Relaxed structures: C15H10O2

In C15H10O2, every O atom was replaced by S, Se or Te. Each began in the structure of C15H10O2, and the atoms and the lattice relaxed within its symmetry.

C15H10O2 (P-1), relaxed in r2SCAN+D3(BJ) (our DFT code):
{"group": "P-1", "cell": {"a": 3.755, "b": 9.293, "c": 14.742, "alpha": 102.26, "beta": 96.67, "gamma": 91.4}, "sites": [["C", "2i", 0.0189, 0.9763, 0.2261], ["C", "2i", 0.0253, 0.9103, 0.6933], ["C", "2i", 0.0353, 0.3552, 0.3894], ["C", "2i", 0.057, 0.238, 0.3049], ["C", "2i", 0.0654, 0.1733, 0.7734], ["C", "2i", 0.1441, 0.0152, 0.149], ["C", "2i", 0.1646, 0.9546, 0.6172], ["C", "2i", 0.1659, 0.2771, 0.2245], ["C", "2i", 0.1917, 0.2111, 0.6981], ["C", "2i", 0.2138, 0.1615, 0.1454], ["C", "2i", 0.2438, 0.0998, 0.6196], ["C", "2i", 0.246, 0.4247, 0.218], ["C", "2i", 0.3342, 0.1984, 0.065], ["C", "2i", 0.3601, 0.4554, 0.1392], ["C", "2i", 0.4039, 0.3416, 0.0613], ["H", "2i", 0.0274, 0.2567, 0.8348], ["H", "2i", 0.1684, 0.4111, 0.522], ["H", "2i", 0.1848, 0.9286, 0.0895], ["H", "2i", 0.2128, 0.8721, 0.5569], ["H", "2i", 0.2167, 0.5136, 0.2765], ["H", "2i", 0.2546, 0.3254, 0.698], ["H", "2i", 0.3508, 0.1301, 0.5608], ["H", "2i", 0.3691, 0.1095, 0.0065], ["H", "2i", 0.4227, 0.569, 0.1373], ["H", "2i", 0.4996, 0.3682, 0], ["O", "2i", 0.1262, 0.5313, 0.6125], ["O", "2i", 0.2069, 0.3293, 0.4669]]}

C15H10O2 (P-1), relaxed in HSE06+D3 (VASP):
{"group": "P-1", "cell": {"a": 3.866, "b": 9.299, "c": 14.73, "alpha": 102.4, "beta": 95.27, "gamma": 91.03}, "sites": [["C", "2i", 0.014, 0.9767, 0.2257], ["C", "2i", 0.0304, 0.9101, 0.6936], ["C", "2i", 0.0307, 0.3544, 0.3895], ["C", "2i", 0.0531, 0.2371, 0.3046], ["C", "2i", 0.0681, 0.1725, 0.7734], ["C", "2i", 0.1379, 0.0147, 0.1481], ["C", "2i", 0.164, 0.2755, 0.2243], ["C", "2i", 0.1687, 0.9534, 0.6169], ["C", "2i", 0.1926, 0.2093, 0.6977], ["C", "2i", 0.2092, 0.1603, 0.1447], ["C", "2i", 0.2459, 0.0975, 0.619], ["C", "2i", 0.2463, 0.4226, 0.2181], ["C", "2i", 0.3297, 0.1967, 0.064], ["C", "2i", 0.3599, 0.4528, 0.1392], ["C", "2i", 0.402, 0.3389, 0.0607], ["H", "2i", 0.0292, 0.2564, 0.8349], ["H", "2i", 0.1682, 0.411, 0.5214], ["H", "2i", 0.1774, 0.9279, 0.0883], ["H", "2i", 0.2166, 0.8705, 0.5563], ["H", "2i", 0.2186, 0.5117, 0.2772], ["H", "2i", 0.2531, 0.3233, 0.6973], ["H", "2i", 0.3512, 0.1272, 0.5596], ["H", "2i", 0.3625, 0.108, 0.0048], ["H", "2i", 0.4236, 0.566, 0.1374], ["H", "2i", 0.4977, 0.365, 0.9991], ["O", "2i", 0.1309, 0.5327, 0.6112], ["O", "2i", 0.2008, 0.3293, 0.4654]]}

C15H10Se2 (P-1), relaxed in rVV10 (our DFT code):
{"group": "P-1", "cell": {"a": 4.171, "b": 9.472, "c": 14.963, "alpha": 83.94, "beta": 87.96, "gamma": 88.14}, "sites": [["C", "2i", 0.0634, 0.2449, 0.7939], ["C", "2i", 0.0683, 0.0517, 0.1945], ["C", "2i", 0.0789, 0.8111, 0.2808], ["C", "2i", 0.0955, 0.0026, 0.8735], ["C", "2i", 0.1207, 0.7227, 0.367], ["C", "2i", 0.1313, 0.391, 0.7978], ["C", "2i", 0.1476, 0.1982, 0.1871], ["C", "2i", 0.1557, 0.1474, 0.8708], ["C", "2i", 0.1606, 0.9581, 0.2727], ["C", "2i", 0.2688, 0.4373, 0.8715], ["C", "2i", 0.3065, 0.199, 0.9447], ["C", "2i", 0.3203, 0.2516, 0.2517], ["C", "2i", 0.3474, 0.0178, 0.3368], ["C", "2i", 0.3595, 0.3409, 0.946], ["C", "2i", 0.4255, 0.1591, 0.3266], ["H", "2i", 0.0476, 0.3359, 0.4714], ["H", "2i", 0.0681, 0.4683, 0.742], ["H", "2i", 0.0715, 0.2661, 0.1277], ["H", "2i", 0.1698, 0.9308, 0.9314], ["H", "2i", 0.3123, 0.5502, 0.8716], ["H", "2i", 0.3733, 0.1222, 0.001], ["H", "2i", 0.3801, 0.3633, 0.2459], ["H", "2i", 0.4225, 0.8009, 0.6244], ["H", "2i", 0.4403, 0.9493, 0.3935], ["H", "2i", 0.4725, 0.3791, 0.0031], ["Se", "2i", 0.0609, 0.1954, 0.5286], ["Se", "2i", 0.3197, 0.5489, 0.3834]]}

C15H10Te2 (P-1), relaxed in rVV10 (our DFT code):
{"group": "P-1", "cell": {"a": 4.238, "b": 9.806, "c": 15.201, "alpha": 84.49, "beta": 86.02, "gamma": 88.58}, "sites": [["C", "2i", 0.0445, 0.0422, 0.1864], ["C", "2i", 0.0599, 0.2469, 0.8024], ["C", "2i", 0.071, 0.8103, 0.2711], ["C", "2i", 0.1087, 0.7299, 0.356], ["C", "2i", 0.1094, 0.3894, 0.8071], ["C", "2i", 0.1138, 0.0138, 0.879], ["C", "2i", 0.1146, 0.1848, 0.1786], ["C", "2i", 0.1443, 0.954, 0.2614], ["C", "2i", 0.1585, 0.1551, 0.8766], ["C", "2i", 0.2331, 0.438, 0.8795], ["C", "2i", 0.2888, 0.2394, 0.2393], ["C", "2i", 0.2971, 0.2088, 0.9488], ["C", "2i", 0.3299, 0.3473, 0.9514], ["C", "2i", 0.3312, 0.0146, 0.3214], ["C", "2i", 0.4027, 0.1521, 0.3107], ["H", "2i", 0.0321, 0.2487, 0.1217], ["H", "2i", 0.0401, 0.4625, 0.7534], ["H", "2i", 0.0903, 0.3386, 0.4683], ["H", "2i", 0.1925, 0.9465, 0.9351], ["H", "2i", 0.2609, 0.5482, 0.8804], ["H", "2i", 0.3446, 0.348, 0.2325], ["H", "2i", 0.3696, 0.1364, 0.0029], ["H", "2i", 0.4297, 0.387, 0.0078], ["H", "2i", 0.4345, 0.9495, 0.3745], ["H", "2i", 0.4415, 0.8071, 0.6442], ["Te", "2i", 0.0832, 0.1808, 0.5281], ["Te", "2i", 0.3347, 0.5441, 0.3788]]}

C15H10Te2 (P-1), relaxed in HSE06+D3 (VASP):
{"group": "P-1", "cell": {"a": 4.574, "b": 9.749, "c": 15.091, "alpha": 84.63, "beta": 86.81, "gamma": 87.68}, "sites": [["C", "2i", 0.0446, 0.0462, 0.1869], ["C", "2i", 0.0595, 0.8151, 0.2703], ["C", "2i", 0.0757, 0.2385, 0.8014], ["C", "2i", 0.0996, 0.7324, 0.3552], ["C", "2i", 0.1123, 0.0056, 0.8778], ["C", "2i", 0.1186, 0.1871, 0.1798], ["C", "2i", 0.1346, 0.3798, 0.8048], ["C", "2i", 0.137, 0.9557, 0.2611], ["C", "2i", 0.1667, 0.1451, 0.8749], ["C", "2i", 0.2664, 0.4252, 0.8749], ["C", "2i", 0.2901, 0.2363, 0.2397], ["C", "2i", 0.3116, 0.1959, 0.9454], ["C", "2i", 0.3212, 0.0107, 0.3207], ["C", "2i", 0.359, 0.3325, 0.9462], ["C", "2i", 0.3978, 0.1455, 0.31], ["H", "2i", 0.0402, 0.2539, 0.124], ["H", "2i", 0.0663, 0.3286, 0.469], ["H", "2i", 0.0692, 0.4537, 0.7512], ["H", "2i", 0.1859, 0.9364, 0.9333], ["H", "2i", 0.3044, 0.5342, 0.8748], ["H", "2i", 0.3475, 0.3436, 0.2335], ["H", "2i", 0.3787, 0.1226, 0.9996], ["H", "2i", 0.4138, 0.9423, 0.3733], ["H", "2i", 0.4501, 0.8178, 0.6456], ["H", "2i", 0.4677, 0.3699, 0.0007], ["Te", "2i", 0.0994, 0.1808, 0.5339], ["Te", "2i", 0.3223, 0.5532, 0.377]]}
